Relaxed structures: Ta5Nb3Mn4In4

Hydrostatic pressure was applied to Ta5Nb3Mn4In4. The atoms and the lattice relaxed at each pressure.

Ta5Nb3Mn4In4 (I4mm), relaxed in LDA (GPAW):
{"group": "I4mm", "cell": {"a": 5.808, "c": 15.29}, "sites": [["In", "8c", 0.2499, 0.2499, 0.75], ["Mn", "8c", 0.2499, 0.2499, 0.0001], ["Nb", "2a", 0, 0, 0.1017], ["Nb", "4b", 0, 0.5, 0.3983], ["Ta", "2a", 0, 0, 0.4004], ["Ta", "2a", 0, 0, 0.6005], ["Ta", "2a", 0, 0, 0.8997], ["Ta", "4b", 0, 0.5, 0.1005]]}

Ta5Nb3Mn4In4 (I4mm), relaxed in vdW-DF2 (VASP):
{"group": "I4mm", "cell": {"a": 6.059, "c": 16.053}, "sites": [["In", "8c", 0.2498, 0.2498, 0.75], ["Mn", "8c", 0.2499, 0.2499, 0.5002], ["Nb", "2a", 0, 0, 0.1006], ["Nb", "4b", 0, 0.5, 0.3992], ["Ta", "2a", 0, 0, 0.4023], ["Ta", "2a", 0, 0, 0.5986], ["Ta", "2a", 0, 0, 0.9016], ["Ta", "4b", 0, 0.5, 0.0987]]}

Ta5Nb3Mn4In4 (I4mm), at 2.5 GPa, relaxed in r2SCAN (VASP):
{"group": "I4mm", "cell": {"a": 5.878, "c": 15.491}, "sites": [["In", "8c", 0.2498, 0.2498, 0.7499], ["Mn", "8c", 0.25, 0.25, 0.5002], ["Nb", "2a", 0, 0, 0.1018], ["Nb", "4b", 0, 0.5, 0.3982], ["Ta", "2a", 0, 0, 0.4005], ["Ta", "2a", 0, 0, 0.6003], ["Ta", "2a", 0, 0, 0.8998], ["Ta", "4b", 0, 0.5, 0.1004]]}

Ta5Nb3Mn4In4 (I4mm), at 2.5 GPa, relaxed in PBEsol (VASP):
{"group": "I4mm", "cell": {"a": 5.84, "c": 15.346}, "sites": [["In", "8c", 0.2499, 0.2499, 0.75], ["Mn", "8c", 0.2499, 0.2499, 0.0001], ["Nb", "2a", 0, 0, 0.1018], ["Nb", "4b", 0, 0.5, 0.3982], ["Ta", "2a", 0, 0, 0.4002], ["Ta", "2a", 0, 0, 0.6006], ["Ta", "2a", 0, 0, 0.8995], ["Ta", "4b", 0, 0.5, 0.1006]]}

Ta5Nb3Mn4In4 (I4mm), at 5 GPa, relaxed in r2SCAN (VASP):
{"group": "I4mm", "cell": {"a": 5.855, "c": 15.399}, "sites": [["In", "8c", 0.2498, 0.2498, 0.7499], ["Mn", "8c", 0.25, 0.25, 0.0002], ["Nb", "2a", 0, 0, 0.1021], ["Nb", "4b", 0, 0.5, 0.3979], ["Ta", "2a", 0, 0, 0.4], ["Ta", "2a", 0, 0, 0.6007], ["Ta", "2a", 0, 0, 0.8994], ["Ta", "4b", 0, 0.5, 0.1008]]}

Ta5Nb3Mn4In4 (I4mm), at 5 GPa, relaxed in PBEsol (VASP):
{"group": "I4mm", "cell": {"a": 5.817, "c": 15.258}, "sites": [["In", "8c", 0.2499, 0.2499, 0.75], ["Mn", "8c", 0.2499, 0.2499, 0.0001], ["Nb", "2a", 0, 0, 0.1021], ["Nb", "4b", 0, 0.5, 0.3979], ["Ta", "2a", 0, 0, 0.3998], ["Ta", "2a", 0, 0, 0.601], ["Ta", "2a", 0, 0, 0.8991], ["Ta", "4b", 0, 0.5, 0.101]]}

Ta5Nb3Mn4In4 (I4mm), at 7.5 GPa, relaxed in r2SCAN (VASP):
{"group": "I4mm", "cell": {"a": 5.833, "c": 15.314}, "sites": [["In", "8c", 0.2498, 0.2498, 0.75], ["Mn", "8c", 0.25, 0.25, 0.0001], ["Nb", "2a", 0, 0, 0.1023], ["Nb", "4b", 0, 0.5, 0.3976], ["Ta", "2a", 0, 0, 0.3997], ["Ta", "2a", 0, 0, 0.6011], ["Ta", "2a", 0, 0, 0.899], ["Ta", "4b", 0, 0.5, 0.1012]]}

Ta5Nb3Mn4In4 (I4mm), at 7.5 GPa, relaxed in PBEsol (VASP):
{"group": "I4mm", "cell": {"a": 5.796, "c": 15.177}, "sites": [["In", "8c", 0.2499, 0.2499, 0.75], ["Mn", "8c", 0.2499, 0.2499, 0.0001], ["Nb", "2a", 0, 0, 0.1023], ["Nb", "4b", 0, 0.5, 0.3976], ["Ta", "2a", 0, 0, 0.3994], ["Ta", "2a", 0, 0, 0.6013], ["Ta", "2a", 0, 0, 0.8987], ["Ta", "4b", 0, 0.5, 0.1014]]}

Ta5Nb3Mn4In4 (I4mm), at 7.5 GPa, relaxed in LDA (GPAW):
{"group": "I4mm", "cell": {"a": 5.744, "c": 15.045}, "sites": [["In", "8c", 0.2499, 0.2499, 0.75], ["Mn", "8c", 0.2498, 0.2498, 0.0001], ["Nb", "2a", 0, 0, 0.1025], ["Nb", "4b", 0, 0.5, 0.3974], ["Ta", "2a", 0, 0, 0.3992], ["Ta", "2a", 0, 0, 0.6016], ["Ta", "2a", 0, 0, 0.8985], ["Ta", "4b", 0, 0.5, 0.1016]]}

Ta5Nb3Mn4In4 (I4mm), at 7.5 GPa, relaxed in vdW-DF2 (VASP):
{"group": "I4mm", "cell": {"a": 5.973, "c": 15.681}, "sites": [["In", "8c", 0.2499, 0.2499, 0.75], ["Mn", "8c", 0.2499, 0.2499, 0.0001], ["Nb", "2a", 0, 0, 0.1019], ["Nb", "4b", 0, 0.5, 0.3979], ["Ta", "2a", 0, 0, 0.4004], ["Ta", "2a", 0, 0, 0.6004], ["Ta", "2a", 0, 0, 0.8998], ["Ta", "4b", 0, 0.5, 0.1005]]}
